Relaxed structures: NaSbS2

Biaxial strain was applied to NaSbS2 in the (001) plane. Positive strain is tensile. Indices refer to the conventional cell of the ordered crystal (C2/m). The atoms and the rest of the lattice relaxed, so that the only stress is the imposed one.

NaSbS2 (C2/m), unstable to distortion according to a learned potential, relaxed in r2SCAN (VASP):
{"group": "C2/m", "cell": {"a": 12.713, "b": 5.548, "c": 5.866, "beta": 115.96}, "sites": [["Na", "4i", 0.126, 0.5, 0.8756], ["S", "4i", 0.1206, 0, 0.8142], ["S", "4i", 0.1351, 0.5, 0.3758], ["Sb", "4i", 0.1312, 0, 0.411]]}

NaSbS2 (C2/m), unstable to distortion according to a learned potential, relaxed in PBEsol (VASP):
{"group": "C2/m", "cell": {"a": 12.59, "b": 5.501, "c": 5.703, "beta": 115.15}, "sites": [["Na", "4i", 0.1262, 0.5, 0.8711], ["S", "4i", 0.1168, 0, 0.8224], ["S", "4i", 0.1346, 0.5, 0.3738], ["Sb", "4i", 0.1285, 0, 0.4005]]}

NaSbS2 (C2/m), -1.5% biaxial strain in the (001) plane, relaxed in r2SCAN (VASP):
{"group": "C2/m", "cell": {"a": 12.522, "b": 5.466, "c": 5.875, "beta": 115.08}, "sites": [["Na", "4i", 0.1271, 0.5, 0.8741], ["S", "4i", 0.119, 0, 0.8104], ["S", "4i", 0.1328, 0.5, 0.3718], ["Sb", "4i", 0.1298, 0, 0.4059]]}

NaSbS2 (C2/m), -1.5% biaxial strain in the (001) plane, relaxed in PBEsol (VASP):
{"group": "C2/m", "cell": {"a": 12.401, "b": 5.419, "c": 5.717, "beta": 114.14}, "sites": [["Na", "4i", 0.1268, 0.5, 0.8729], ["S", "4i", 0.116, 0, 0.8197], ["S", "4i", 0.1327, 0.5, 0.3718], ["Sb", "4i", 0.1279, 0, 0.3975]]}

NaSbS2 (C2/m), +1.5% biaxial strain in the (001) plane, relaxed in r2SCAN (VASP):
{"group": "C2/m", "cell": {"a": 12.905, "b": 5.633, "c": 5.86, "beta": 116.71}, "sites": [["Na", "4i", 0.1267, 0.5, 0.871], ["S", "4i", 0.1224, 0, 0.8161], ["S", "4i", 0.1376, 0.5, 0.3765], ["Sb", "4i", 0.1329, 0, 0.4149]]}

NaSbS2 (C2/m), +1.5% biaxial strain in the (001) plane, relaxed in PBEsol (VASP):
{"group": "C2/m", "cell": {"a": 12.779, "b": 5.584, "c": 5.695, "beta": 116.06}, "sites": [["Na", "4i", 0.1261, 0.5, 0.8697], ["S", "4i", 0.1177, 0, 0.8241], ["S", "4i", 0.1368, 0.5, 0.3754], ["Sb", "4i", 0.1292, 0, 0.4033]]}

NaSbS2 (C2/m), +3% biaxial strain in the (001) plane, relaxed in r2SCAN (VASP):
{"group": "C2/m", "cell": {"a": 12.975, "b": 5.716, "c": 5.855, "beta": 116.16}, "sites": [["Na", "4i", 0.1274, 0.5, 0.3845], ["S", "4i", 0.1245, 0, 0.4303], ["S", "4i", 0.1402, 0.5, 0.9019], ["Sb", "4i", 0.1354, 0, 0.8511]]}

NaSbS2 (C2/m), +3% biaxial strain in the (001) plane, relaxed in PBEsol (VASP):
{"group": "C2/m", "cell": {"a": 12.827, "b": 5.666, "c": 5.69, "beta": 115.54}, "sites": [["Na", "4i", 0.1267, 0.5, 0.3849], ["S", "4i", 0.1189, 0, 0.4126], ["S", "4i", 0.1393, 0.5, 0.9018], ["Sb", "4i", 0.1304, 0, 0.8547]]}

NaSbS2 (C2/m), +3% biaxial strain in the (001) plane, other dimensions held, relaxed in r2SCAN (VASP):
{"group": "C2/m", "cell": {"a": 13.095, "b": 5.716, "c": 5.897, "beta": 116.63}, "sites": [["Na", "4i", 0.1279, 0.5, 0.8708], ["S", "4i", 0.1239, 0, 0.817], ["S", "4i", 0.1407, 0.5, 0.3795], ["Sb", "4i", 0.1364, 0, 0.4227]]}

NaSbS2 (C2/m), +3% biaxial strain in the (001) plane, other dimensions held, relaxed in PBEsol (VASP):
{"group": "C2/m", "cell": {"a": 12.968, "b": 5.666, "c": 5.734, "beta": 115.81}, "sites": [["Na", "4i", 0.1277, 0.5, 0.8712], ["S", "4i", 0.1174, 0, 0.822], ["S", "4i", 0.1402, 0.5, 0.3787], ["Sb", "4i", 0.1316, 0, 0.4098]]}
